Relaxed structures: GeSi2N4

One point defect at a time was put into GeSi2N4: Si-on-N antisite (next to 1 Ge and 3 Si); N vacancy (next to 2 Ge and 2 Si); Si-on-Ge antisite. The perfect cell has 28 atoms. Its lattice was held, and the atoms relaxed.

A neutral Si-on-N antisite (next to 1 Ge and 3 Si) in GeSi2N4 (Imma), 28-atom cell, relaxed in PBEsol (VASP):
28
Lattice="-5.584 0 0 0 -5.6042 0 0 0 7.915" pbc="T T T"
Ge -2.792 -2.858 0.105
N -4.104 -1.475 0.181
N -1.48 -1.475 0.181
Si 0 -4.218 0.967
N 0 -0.101 1.948
N -2.792 -2.72 2.003
N 0 -2.712 1.963
Si -4.154 -1.415 2.004
Si -1.43 -1.415 2.004
N -2.792 -0.079 1.962
Si -2.792 -4.18 2.952
Ge 0 -5.506 3.833
N -4.189 -1.391 3.82
N -1.395 -1.391 3.82
Ge 0 -2.736 3.932
N -4.19 -4.112 3.985
N -1.394 -4.112 3.985
Si -2.792 -1.342 4.876
Si -4.105 -4.069 5.848
Si -1.479 -4.069 5.848
N -2.792 -5.485 5.91
N 0 -2.929 5.92
N -2.792 -2.808 5.945
Si 0 -0.07 6.021
Si 0 -1.761 7.232
N -4.146 -4.202 7.839
N -1.438 -4.202 7.839
Ge -2.792 -0.023 7.888

A neutral N vacancy (next to 2 Ge and 2 Si) in GeSi2N4 (Imma), 28-atom cell, relaxed in PBEsol (VASP):
27
Lattice="-5.584 0 0 0 -5.6042 0 0 0 7.915" pbc="T T T"
N -4.183 -1.401 0.1
N -1.471 -1.401 0.077
Si -5.544 -4.203 0.986
N -2.815 -2.717 1.976
N -0.028 -2.692 2.005
Si -4.212 -1.401 1.986
Si -1.411 -1.401 1.962
N -2.815 -0.085 1.976
N -0.028 -0.11 2.005
Si -2.788 -4.203 2.979
N -4.225 -1.401 3.88
N -1.379 -1.401 3.881
N -4.22 -4.203 4.015
Ge -0.015 -2.797 3.953
Ge -0.015 -0.005 3.953
N -1.362 -4.203 4.061
Si -2.797 -1.401 4.92
Si -4.117 -4.203 5.822
N -2.776 -5.504 5.921
N -2.776 -2.903 5.921
N -5.541 -5.495 5.969
Si -1.35 -4.203 5.962
N -5.541 -2.911 5.969
Si -0.016 -1.401 6.969
N -1.387 -4.203 7.835
Ge -2.81 -5.56 7.91
Ge -2.81 -2.846 7.91

A neutral Si-on-Ge antisite in GeSi2N4 (Imma), 28-atom cell, relaxed in PBEsol (VASP):
{"group": "P2/m", "cell": {"a": 5.604, "b": 5.584, "c": 7.915, "beta": 90.0}, "sites": [["Ge", "1b", 0, 0.5, 0], ["Ge", "1e", 0.5, 0.5, 0], ["Ge", "1g", 0.5, 0, 0.5], ["N", "2m", 0.0123, 0, 0.2589], ["N", "2m", 0.4817, 0, 0.2512], ["N", "2n", 0.0171, 0.5, 0.2494], ["N", "2n", 0.4832, 0.5, 0.2524], ["N", "4o", 0.2409, 0.2379, 0.4905], ["N", "4o", 0.2492, 0.2546, 0.0116], ["Si", "1c", 0, 0, 0.5], ["Si", "2m", 0.2504, 0, 0.8755], ["Si", "2n", 0.2473, 0.5, 0.6213], ["Si", "4o", 0.2476, 0.249, 0.252]]}
